VAs4 (C2/c)

VAs4 was modelled from WP4 (C2/c) by replacing P by As, then replacing W by V.

How was it computed?
r2SCAN: meta-GGA DFT (our DFT code), gave the structure
HSE06: hybrid DFT (our DFT code), at the r2SCAN geometry
PBEsol: plane-wave DFT (our DFT code), relaxed for itself
SevenNet-0: machine-learned potential, relaxed for itself

Computing times, on virtual CPUs of a shared AMD EPYC server
Method | k-points | One run
r2SCAN (our DFT code) | 7×7×6 | 2 min on 1 CPU
r2SCAN (VASP) | 7×7×6 | not given
PBEsol (our DFT code) | 7×7×6 | 72 s on 1 CPU
r2SCAN+SOC (our DFT code) | 7×7×6 | 76 s on 6 CPUs
v2-sregTM (VASP) | 7×7×6 | not given
HSE06 (our DFT code) | 7×7×6 | 68 s on 12 CPUs
SevenNet-0 | n/a | under 1 s on 1 CPU
PBEsol+DMFT (w2dynamics) | 8×6×8 | not given
One run is the wall time to compute the 10-atom cell from scratch, at fixed geometry with those k-points, plus any analysis of its bands, orbitals and charges, which differs between methods. DMFT's k-points and times are for primitive cells, which can have fewer atoms, and one run covers its bands and all the iterations of its loop.

HSE06 tends to make a metal's bands too wide and its moments too large, so a GGA is often nearer to measurement. The density of states is a broadened average over interpolated bands, and can be 20% or more from the value at the Fermi level itself.

Where are the atoms?
The crystal is monoclinic, C2/c (No. 15), with a = 5.657 Å, b = 11.661 Å, c = 6.243 Å, β = 110.3°. Its sites are As 8f (0.265, 0.0843, 0.169), 8f (0.229, 0.2822, 0.308); V 4e (0, 0.0612, 3/4).

What is known of its stability?
At 0 K, SevenNet-0 finds no imaginary vibration in a supercell of 80 atoms.

What does the calculation predict?
Formation energy (eV/atom): r2SCAN gives −0.172, PBEsol gives −0.141, SevenNet-0 gives −0.180
Volume per atom (Å³): r2SCAN gives 19.31, PBEsol gives 18.80, SevenNet-0 gives 19.53
Bulk modulus (GPa): SevenNet-0 gives 73
Density of states within 0.4 eV of E_F (states/eV per atom): r2SCAN gives 0.47, HSE06 gives 0.39, PBEsol gives 0.47

It has no band gap in r2SCAN, and the states at the Fermi level are mainly V d. It has none in HSE06 either. Dynamical mean-field theory (PBEsol+DMFT in w2dynamics; U = 4.9 eV and J = 0.64 eV on V d; a static U of 2 eV on As p) describes the paramagnet at 600 K. Such results depend on U and J, and some true Mott insulators stay metals. The paramagnet is a metal whose quasiparticles are damped, so its mass enhancement is rough. It has a mass enhancement of 1.9 and unscreened d moments of up to 0.9 μB.